Li2ScTiRh4 (R-3m)

Li2ScTiRh4 was modelled from Li2ScNbRh4 (R-3m; itself made from LiTiRh2 by substitution) by replacing Nb by Ti.

Structure relaxed by PBE in the program GPAW. Relaxed separately: the machine-learned potential PET-OMat-S.

Computing times, on virtual CPUs of a shared server
Method | k-points | One run
PBE (GPAW) | 9×9×9 | 3.7 min on 8 CPUs
MS2 (VASP) | 9×9×9 | not given
PET-OMat-S | n/a | under 1 s on 1 CPU
One run is the wall time to compute the 8-atom cell from scratch, at fixed geometry with those k-points, plus any analysis of its bands, orbitals and charges, which differs between methods.

The density of states is a broadened average over interpolated bands, and can be 20% or more from the value at the Fermi level itself.

The crystal is trigonal (R-3m). Its primitive cell in extended XYZ format, in Å:
8
Lattice="2.1616 3.744 0 -2.1616 3.744 0 0 -2.496 7.068" pbc="T T T"
Li 0 4.992 1.77
Li 0 0 5.298
Sc 0 2.496 3.534
Ti 0 0 0
Rh 0 2.496 0.822
Rh 0 0 2.575
Rh 0 4.992 4.493
Rh 0 2.496 6.246

Property | Method and value
Formation energy (eV/atom) | PBE gives −0.612, PET-OMat-S gives −0.609
Volume per atom (Å³) | PBE gives 14.30, PET-OMat-S gives 14.18
Bulk modulus (GPa) | PET-OMat-S gives 132
Density of states at E_F (states/eV per atom) | PBE gives 0.46

It has no band gap in PBE, and the states at the Fermi level are mainly Rh d.

At 0 K, PET-OMat-S finds no imaginary vibration in a supercell of 32 atoms.